Relaxed structures: Au2CuInSn

Biaxial strain was applied to Au2CuInSn in the (11-20) plane. Positive strain is tensile. Indices refer to the conventional cell of the ordered crystal (P3m1). The atoms and the rest of the lattice relaxed, so that the only stress is the imposed one.

Au2CuInSn (P3m1), -1.5% biaxial strain in the (11-20) plane, relaxed in r2SCAN (VASP):
{"group": "Cm", "cell": {"a": 7.743, "b": 4.643, "c": 5.502, "beta": 90.0}, "sites": [["Au", "2a", 0.1737, 0.5, 0.014], ["Au", "2a", 0.3308, 0, 0.2647], ["Cu", "2a", 0.4926, 0.5, 0.3562], ["In", "2a", 0.1587, 0.5, 0.5156], ["Sn", "2a", 0.0108, 0, 0.8495]]}

Au2CuInSn (P3m1), -1.5% biaxial strain in the (11-20) plane, relaxed in PBE (VASP):
{"group": "Cm", "cell": {"a": 7.822, "b": 4.691, "c": 5.598, "beta": 90.0}, "sites": [["Au", "2a", 0.1729, 0.5, 0.0144], ["Au", "2a", 0.3311, 0, 0.2614], ["Cu", "2a", 0.4931, 0.5, 0.3569], ["In", "2a", 0.1591, 0.5, 0.5152], ["Sn", "2a", 0.0104, 0, 0.852]]}

Au2CuInSn (P3m1), -3% biaxial strain in the (11-20) plane, relaxed in r2SCAN (VASP):
{"group": "Cm", "cell": {"a": 7.625, "b": 4.738, "c": 5.418, "beta": 90.0}, "sites": [["Au", "2a", 0.1805, 0.5, 0.0159], ["Au", "2a", 0.3279, 0, 0.2636], ["Cu", "2a", 0.4858, 0.5, 0.3535], ["In", "2a", 0.1511, 0.5, 0.518], ["Sn", "2a", 0.0213, 0, 0.8489]]}

Au2CuInSn (P3m1), -3% biaxial strain in the (11-20) plane, relaxed in PBE (VASP):
{"group": "Cm", "cell": {"a": 7.703, "b": 4.787, "c": 5.513, "beta": 90.0}, "sites": [["Au", "2a", 0.1796, 0.5, 0.0163], ["Au", "2a", 0.3285, 0, 0.2606], ["Cu", "2a", 0.4864, 0.5, 0.3543], ["In", "2a", 0.1515, 0.5, 0.5178], ["Sn", "2a", 0.0207, 0, 0.8509]]}

Au2CuInSn (P3m1), -4.5% biaxial strain in the (11-20) plane, relaxed in r2SCAN (VASP):
{"group": "Cm", "cell": {"a": 7.507, "b": 4.866, "c": 5.334, "beta": 90.0}, "sites": [["Au", "2a", 0.1886, 0.5, 0.018], ["Au", "2a", 0.3242, 0, 0.2573], ["Cu", "2a", 0.4785, 0.5, 0.3541], ["In", "2a", 0.1408, 0.5, 0.521], ["Sn", "2a", 0.0345, 0, 0.8495]]}

Au2CuInSn (P3m1), -4.5% biaxial strain in the (11-20) plane, relaxed in PBE (VASP):
{"group": "Cm", "cell": {"a": 7.584, "b": 4.905, "c": 5.428, "beta": 90.0}, "sites": [["Au", "2a", 0.1864, 0.5, 0.018], ["Au", "2a", 0.3254, 0, 0.2555], ["Cu", "2a", 0.4799, 0.5, 0.3546], ["In", "2a", 0.1426, 0.5, 0.5205], ["Sn", "2a", 0.0324, 0, 0.8513]]}

Au2CuInSn (P3m1), -4.5% biaxial strain in the (11-20) plane, other dimensions held, relaxed in r2SCAN (VASP):
{"group": "Cm", "cell": {"a": 7.507, "b": 4.538, "c": 5.334, "beta": 90.0}, "sites": [["Au", "2a", 0.1732, 0.5, 0.0198], ["Au", "2a", 0.3306, 0, 0.264], ["Cu", "2a", 0.4922, 0.5, 0.3506], ["In", "2a", 0.1587, 0.5, 0.5225], ["Sn", "2a", 0.012, 0, 0.8432]]}

Au2CuInSn (P3m1), -4.5% biaxial strain in the (11-20) plane, other dimensions held, relaxed in PBE (VASP):
{"group": "Cm", "cell": {"a": 7.584, "b": 4.585, "c": 5.428, "beta": 90.0}, "sites": [["Au", "2a", 0.173, 0.5, 0.0199], ["Au", "2a", 0.3308, 0, 0.2617], ["Cu", "2a", 0.4922, 0.5, 0.3515], ["In", "2a", 0.1587, 0.5, 0.5222], ["Sn", "2a", 0.0119, 0, 0.8447]]}
